Relaxed structures: LaCoC2

Films of LaCoC2 were cut with (010) or (110) faces. Each has the bulk's composition, and bare surfaces. Indices refer to the conventional cell of the ordered crystal (Amm2). The in-plane lattice was held at the bulk's, and all atoms relaxed.

The (010) surface of LaCoC2 (Amm2), 11.3 Å film, relaxed in r2SCAN:
20
Lattice="6.1071 0 0 0 3.9374 0 0 0 23.4131" pbc="T T F"
C 0.908 1.969 6.719
La 3.146 0 7.006
Co 5.216 1.969 7.252
C 1.395 1.969 7.929
C 4.197 1.969 8.777
La 0.006 0 9.387
Co 2.387 1.969 9.442
C 4.254 1.969 10.156
C 1.21 1.969 11.02
La 3.088 0 11.707
Co 5.482 1.969 11.707
C 1.21 1.969 12.393
C 4.254 1.969 13.257
La 0.006 0 14.026
Co 2.387 1.969 13.971
C 4.197 1.969 14.636
C 1.395 1.969 15.484
Co 5.216 1.969 16.161
La 3.146 0 16.407
C 0.908 1.969 16.694

The (010) surface of LaCoC2 (Amm2), 11.3 Å film, relaxed in PBEsol:
20
Lattice="6.01 0 0 0 3.901 0 0 0 23.4131" pbc="T T F"
C 1.072 1.951 6.615
La 3.037 0 7.056
Co 5.309 1.951 7.343
C 1.311 1.951 7.92
C 4.125 1.951 8.763
La 5.965 0 9.406
Co 2.306 1.951 9.445
C 4.143 1.951 10.157
C 1.157 1.951 11.019
La 2.989 0 11.707
Co 5.329 1.951 11.707
C 1.157 1.951 12.394
C 4.143 1.951 13.257
La 5.965 0 14.007
Co 2.306 1.951 13.968
C 4.125 1.951 14.65
C 1.311 1.951 15.493
Co 5.309 1.951 16.071
La 3.037 0 16.357
C 1.072 1.951 16.798

The (010) surface of LaCoC2 (Amm2), 11.3 Å film, relaxed in r2SCAN+rVV10:
20
Lattice="6.0923 0 0 0 3.9203 0 0 0 23.4131" pbc="T T F"
C 0.93 1.96 6.704
La 3.139 0 7.015
Co 5.229 1.96 7.267
C 1.381 1.96 7.93
C 4.186 1.96 8.777
La 6.091 0 9.394
Co 2.373 1.96 9.443
C 4.234 1.96 10.158
C 1.201 1.96 11.02
La 3.073 0 11.707
Co 5.46 1.96 11.707
C 1.201 1.96 12.394
C 4.234 1.96 13.255
La 6.091 0 14.019
Co 2.373 1.96 13.97
C 4.186 1.96 14.636
C 1.381 1.96 15.483
Co 5.229 1.96 16.146
La 3.139 0 16.398
C 0.93 1.96 16.709

The (110) surface of LaCoC2 (Amm2), 11.8 Å film, relaxed in r2SCAN:
32
Lattice="6.0002 0 0 0 6.1071 0 0 0 24.2345" pbc="T T F"
C 1.987 4.102 6.877
La 4.34 3.096 6.992
Co 1.099 2.433 7.263
C 0.783 4.347 7.398
C 0.004 1.121 7.953
Co 5.491 5.378 8.336
La 2.49 0.038 8.434
C 4.92 1.102 8.806
C 4.302 4.216 9.388
Co 3.809 2.348 9.891
La 0.821 3.043 9.913
C 3.321 4.214 10.342
C 2.643 1.177 10.945
Co 2.126 5.427 11.368
La 5.121 6.104 11.362
C 1.594 1.168 11.827
C 0.938 4.222 12.407
Co 0.405 2.373 12.867
La 3.41 3.051 12.873
C 5.888 4.23 13.289
C 5.211 1.161 13.893
Co 4.722 5.401 14.344
La 1.71 6.097 14.321
C 4.229 1.162 14.847
C 3.611 4.155 15.428
La 0.041 3.092 15.8
Co 3.04 2.324 15.899
C 2.528 4.174 16.281
C 1.748 1.294 16.837
Co 1.433 5.486 16.971
La 4.191 0.042 17.242
C 0.544 1.049 17.357

The (110) surface of LaCoC2 (Amm2), 11.8 Å film, relaxed in PBEsol:
32
Lattice="5.9691 0 0 0 6.01 0 0 0 24.2345" pbc="T T F"
C 2.033 4.043 6.913
La 4.361 3.031 7.024
Co 1.152 2.387 7.296
C 0.814 4.289 7.419
C 0.039 1.1 7.984
Co 5.493 5.28 8.362
La 2.504 0.039 8.462
C 4.918 1.095 8.838
C 4.3 4.155 9.399
Co 3.81 2.303 9.908
La 0.831 2.992 9.924
C 3.312 4.158 10.355
C 2.644 1.168 10.955
Co 2.121 5.328 11.374
La 5.102 6 11.365
C 1.584 1.162 11.832
C 0.935 4.167 12.402
Co 0.397 2.323 12.86
La 3.385 2.995 12.869
C 5.844 4.173 13.28
C 5.175 1.153 13.879
Co 4.677 5.308 14.327
La 1.687 5.997 14.311
C 4.188 1.15 14.835
C 3.569 4.1 15.396
La 0.014 3.044 15.773
Co 2.995 2.275 15.872
C 2.479 4.105 16.25
C 1.704 1.284 16.815
Co 1.367 5.392 16.938
La 4.126 0.026 17.21
C 0.485 1.038 17.321

The (110) surface of LaCoC2 (Amm2), 11.8 Å film, relaxed in r2SCAN+rVV10:
32
Lattice="5.9829 0 0 0 6.0923 0 0 0 24.2345" pbc="T T F"
C 1.991 4.096 6.882
La 4.334 3.082 6.997
Co 1.111 2.426 7.274
C 0.787 4.338 7.405
C 0.015 1.117 7.964
Co 5.482 5.364 8.346
La 2.49 0.038 8.444
C 4.914 1.101 8.819
C 4.295 4.206 9.393
Co 3.804 2.343 9.898
La 0.82 3.036 9.919
C 3.313 4.204 10.347
C 2.639 1.175 10.948
Co 2.121 5.414 11.37
La 5.108 6.088 11.364
C 1.588 1.167 11.829
C 0.936 4.213 12.405
Co 0.403 2.368 12.865
La 3.399 3.042 12.871
C 5.868 4.221 13.287
C 5.194 1.158 13.888
Co 4.703 5.389 14.337
La 1.704 6.082 14.315
C 4.212 1.16 14.842
C 3.593 4.147 15.415
La 0.034 3.084 15.791
Co 3.025 2.318 15.889
C 2.509 4.163 16.27
C 1.737 1.292 16.83
Co 1.413 5.472 16.96
La 4.173 0.035 17.237
C 0.533 1.05 17.352
